Crystal record: SbInSe2Te (Cm)

SbInSe2Te was derived from SbGaSe2Te (Cm; itself made from Sb2Se2Te by substitution) by replacing Ga by In.

The geometry is from PBE+D3(BJ) (VASP, 450 eV cutoff) under symmetry constraints.

Computing times, on virtual CPUs of a shared server
Method | k-points | One run
PBE+D3(BJ) (VASP) | 8×5×8 | 3.1 min on 4 CPUs
r2SCAN+rVV10 (VASP) | 8×5×8 | 5.9 min on 8 CPUs
One run is the wall time to compute the 10-atom cell from scratch, at fixed geometry with those k-points, plus any analysis of its bands, orbitals and charges, which differs between methods.

The density of states is a broadened average over interpolated bands, and can be 20% or more from the value at the Fermi level itself. The orbitals' densities at the program's own Fermi level add up to more than the PBE+D3(BJ) density of states. Two such values in three are over 10% too low, and some by half.

Method | Formation energy (eV/atom) | Volume per atom (Å³) | Density of states within 0.4 eV of E_F (states/eV per atom)
PBE+D3(BJ) | −0.310 | 27.20 | 0.22

It has no band gap in PBE+D3(BJ), and the states at the Fermi level are mainly Se p and Te p.

The crystal is monoclinic, Cm (No. 8), with a = 19.037 Å, b = 4.075 Å, c = 7.070 Å, β = 97.3°. Its sites are In 2a (0.0905, 0, 0.698), 2a (0.9003, 0, 0.299); Se 2a (0.9947, 0, 0.999), 2a (0.6647, 0, 0.886), 2a (0.4948, 0, 0.497), 2a (0.1678, 0, 0.393); Sb 2a (0.3957, 0, 0.801), 2a (0.5884, 0, 0.195); Te 2a (0.8057, 0, 0.598), 2a (0.3102, 0, 0.106).